Relaxed structures: In3Al2As3Sb2

In In3Al2As3Sb2, every Sb atom was replaced by P or Bi. Each began in the structure of In3Al2As3Sb2, and the atoms and the lattice relaxed within its symmetry.

In3Al2As3Sb2 (R3m), relaxed in r2SCAN:
{"group": "R3m", "cell": {"a": 4.33, "c": 53.205}, "sites": [["Al", "3a", 0, 0, 0.3497], ["Al", "3a", 0, 0, 0.949], ["As", "3a", 0, 0, 0.2028], ["As", "3a", 0, 0, 0.3958], ["As", "3a", 0, 0, 0.6027], ["In", "3a", 0, 0, 0.1534], ["In", "3a", 0, 0, 0.5527], ["In", "3a", 0, 0, 0.7458], ["Sb", "3a", 0, 0, 0.7988], ["Sb", "3a", 0, 0, 0.9993]]}

In3Al2As3Sb2 (R3m), relaxed in PBEsol:
{"group": "R3m", "cell": {"a": 4.316, "c": 53.005}, "sites": [["Al", "3a", 0, 0, 0.3496], ["Al", "3a", 0, 0, 0.9488], ["As", "3a", 0, 0, 0.2029], ["As", "3a", 0, 0, 0.3959], ["As", "3a", 0, 0, 0.6029], ["In", "3a", 0, 0, 0.1536], ["In", "3a", 0, 0, 0.5529], ["In", "3a", 0, 0, 0.7457], ["Sb", "3a", 0, 0, 0.7987], ["Sb", "3a", 0, 0, 0.9992]]}

In3Al2As3P2 (R3m), relaxed in r2SCAN:
{"group": "R3m", "cell": {"a": 4.135, "c": 50.843}, "sites": [["Al", "3a", 0, 0, 0.3471], ["Al", "3a", 0, 0, 0.9536], ["As", "3a", 0, 0, 0.2004], ["As", "3a", 0, 0, 0.3952], ["As", "3a", 0, 0, 0.6052], ["In", "3a", 0, 0, 0.1487], ["In", "3a", 0, 0, 0.5533], ["In", "3a", 0, 0, 0.748], ["P", "3a", 0, 0, 0.0004], ["P", "3a", 0, 0, 0.7981]]}

In3Al2As3P2 (R3m), relaxed in PBEsol:
{"group": "R3m", "cell": {"a": 4.125, "c": 50.647}, "sites": [["Al", "3a", 0, 0, 0.0464], ["Al", "3a", 0, 0, 0.653], ["As", "3a", 0, 0, 0.3948], ["As", "3a", 0, 0, 0.6047], ["As", "3a", 0, 0, 0.7997], ["In", "3a", 0, 0, 0.2519], ["In", "3a", 0, 0, 0.4468], ["In", "3a", 0, 0, 0.8514], ["P", "3a", 0, 0, 0.2019], ["P", "3a", 0, 0, 0.9995]]}

In3Al2As3Bi2 (R3m), relaxed in r2SCAN:
{"group": "R3m", "cell": {"a": 4.378, "c": 54.0}, "sites": [["Al", "3a", 0, 0, 0.3501], ["Al", "3a", 0, 0, 0.9478], ["As", "3a", 0, 0, 0.2038], ["As", "3a", 0, 0, 0.3957], ["As", "3a", 0, 0, 0.6024], ["Bi", "3a", 0, 0, 0.7986], ["Bi", "3a", 0, 0, 0.9987], ["In", "3a", 0, 0, 0.1551], ["In", "3a", 0, 0, 0.553], ["In", "3a", 0, 0, 0.7448]]}

In3Al2As3Bi2 (R3m), relaxed in PBEsol:
{"group": "R3m", "cell": {"a": 4.364, "c": 53.796}, "sites": [["Al", "3a", 0, 0, 0.0524], ["Al", "3a", 0, 0, 0.6499], ["As", "3a", 0, 0, 0.3976], ["As", "3a", 0, 0, 0.6042], ["As", "3a", 0, 0, 0.7961], ["Bi", "3a", 0, 0, 0.0014], ["Bi", "3a", 0, 0, 0.2014], ["In", "3a", 0, 0, 0.2552], ["In", "3a", 0, 0, 0.4471], ["In", "3a", 0, 0, 0.8447]]}

In3Al2As3Bi2 (R3m), held on the lattice of In3Al2As3Sb2, relaxed in r2SCAN:
{"group": "R3m", "cell": {"a": 4.33, "c": 53.207}, "sites": [["Al", "3a", 0, 0, 0.0524], ["Al", "3a", 0, 0, 0.65], ["As", "3a", 0, 0, 0.3974], ["As", "3a", 0, 0, 0.6043], ["As", "3a", 0, 0, 0.7961], ["Bi", "3a", 0, 0, 0.0014], ["Bi", "3a", 0, 0, 0.2015], ["In", "3a", 0, 0, 0.2553], ["In", "3a", 0, 0, 0.447], ["In", "3a", 0, 0, 0.8448]]}

In3Al2As3Bi2 (R3m), held on the lattice of In3Al2As3Sb2, relaxed in PBEsol:
{"group": "R3m", "cell": {"a": 4.316, "c": 53.005}, "sites": [["Al", "3a", 0, 0, 0.35], ["Al", "3a", 0, 0, 0.9474], ["As", "3a", 0, 0, 0.2041], ["As", "3a", 0, 0, 0.3959], ["As", "3a", 0, 0, 0.6026], ["Bi", "3a", 0, 0, 0.7985], ["Bi", "3a", 0, 0, 0.9985], ["In", "3a", 0, 0, 0.1553], ["In", "3a", 0, 0, 0.553], ["In", "3a", 0, 0, 0.7447]]}
